Hexagonal InMnO3 from first principles

The starting structure is Materials Project mp-882825.

Method
VASP relaxed the atoms and the lattice in PBE+U, with PBE PAW potentials (O, Mn_pv, In_d), a 520 eV cutoff, Gaussian smearing of 0.05 eV, U = 3.9 eV on Mn d and 5×5×2 k-points along the computed cell's own vectors. r2SCAN was run once at that geometry, with no U, from the same starting spins. The spins are collinear and spin–orbit coupling is left out, so no moment has an orbital part. An atom's moment is the part within a sphere round it, so the atoms' moments needn't add up to the cell's. In a test, such moments on V to Ni lay typically 0.2 to 0.4 μB from measured ordered moments. In a test, a search of spin orders like the one below ended with antiparallel spins for three in four known antiferromagnets, and with parallel ones for seven in eight ferromagnets.

Computing times, on virtual CPUs of a shared server
Method | k-points | Work | Runs | Total CPU time
PBE+U (VASP) | 5×5×2 | 1 cell of 30 atoms, relaxed | 8 | 6.1 h
r2SCAN (VASP) | 5×5×2 | 1 cell of 30 atoms, fixed geometry | 1 | 2.1 h
A total includes any relaxation, mostly from another method's geometry, and further runs for band edges, spin states, other properties or references, whose cells and meshes can differ.

The PBE+U formation energy is against the pure elements, each relaxed by the same method but with no U on Mn. It includes the fitted corrections of Wang et al. (2021) that the Materials Project uses: −0.687 eV for each O and −1.668 eV for each Mn. In a test on known compounds, such values lay typically 0.05 eV per atom from measured enthalpies, and over 0.18 in one case of ten. It doesn't show whether the crystal is stable against other compounds.

Structure
The crystal is hexagonal (P63cm). Its 30-atom cell in POSCAR format:
InMnO3
1.0
5.2019 -3.0033 0
5.2019 3.0033 0
0 0 11.6237
O Mn In
18 6 6
Direct
0.5 0.5 0.466
0.5 0.5 0.966
0.8333 0.8333 0.5098
0.1667 0.1667 0.5098
0.1667 0.1667 0.0098
0.8333 0.8333 0.0098
0.1899 0.8101 0.6581
0.5 0.1899 0.6581
0.8101 0.5 0.6581
0.8101 0.1899 0.1581
0.5 0.8101 0.1581
0.1899 0.5 0.1581
0.8586 0.1414 0.8274
0.5 0.8586 0.8274
0.1414 0.5 0.8274
0.1414 0.8586 0.3274
0.5 0.1414 0.3274
0.8586 0.5 0.3274
0.5 0.1652 0.4924
0.8348 0.5 0.4924
0.8348 0.1652 0.9924
0.1652 0.8348 0.4924
0.5 0.8348 0.9924
0.1652 0.5 0.9924
0.5 0.5 0.7642
0.5 0.5 0.2642
0.8333 0.8333 0.729
0.1667 0.1667 0.729
0.1667 0.1667 0.229
0.8333 0.8333 0.229

Spin moments in μB, in the same order of atoms:
PBE+U: 0.00 0.00 0.00 0.00 0.00 0.00 0.05 −0.04 −0.04 −0.05 0.04 0.04 −0.05 0.04 0.04 0.05 −0.04 −0.04 3.85 3.85 3.78 −3.78 −3.85 −3.85 0.00 0.00 0.00 0.00 0.00 0.00
r2SCAN: 0.02 −0.02 0.02 0.02 −0.02 −0.02 0.03 −0.02 −0.02 −0.03 0.02 0.02 −0.03 0.02 0.02 0.03 −0.02 −0.02 3.68 3.68 3.58 −3.58 −3.68 −3.68 0.00 0.00 0.00 0.00 0.00 0.00

Results
Net spin moment of the 30-atom cell: PBE+U gives 0.00 μB, r2SCAN gives 0.00 μB
Formation energy: PBE+U gives −1.990 eV/atom
Volume: PBE+U gives 12.11 Å³ per atom

In PBE+U the state given has antiparallel spins that cancel, and a gap at the computed k-points. Its spins started with sizes of 5 μB on Mn. The crystal was first relaxed from a start with parallel spins, and two other patterns of signs were then tried at that geometry. The lower lay 7 meV per atom of Mn below the first state, so it was relaxed in its turn and is the one given. The first had parallel spins, with a net moment of 24.00 μB for this cell. So small a difference leaves the true order open. The relaxation kept the symmetry of the atoms and their starting spins. Any distortions of under 0.02 Å were then averaged out. The crystal started in the space group Cmc21 and ended in P63cm. That change may belong to this one state at 0 K, and need not be seen in a sample.

Experiment
The measured lattice constant a is 5.8837 Å at 300 K (Fabrèges et al., 2011; the middle of 3 reports), while PBE+U gives 6.007 Å. The measured lattice constant c is 11.4824 Å at 296 K (Yu et al., 2013; the middle of 3 reports), while PBE+U gives 11.624 Å. The measured ordered moment of Mn is 3.25 μB at 2 K (Fabrèges et al., 2011; it includes the orbital moment), while PBE+U gives 3.85 μB. The measured magnetic order is antiferromagnetic at 2 K (Fabrèges et al., 2011; one of 2 reports).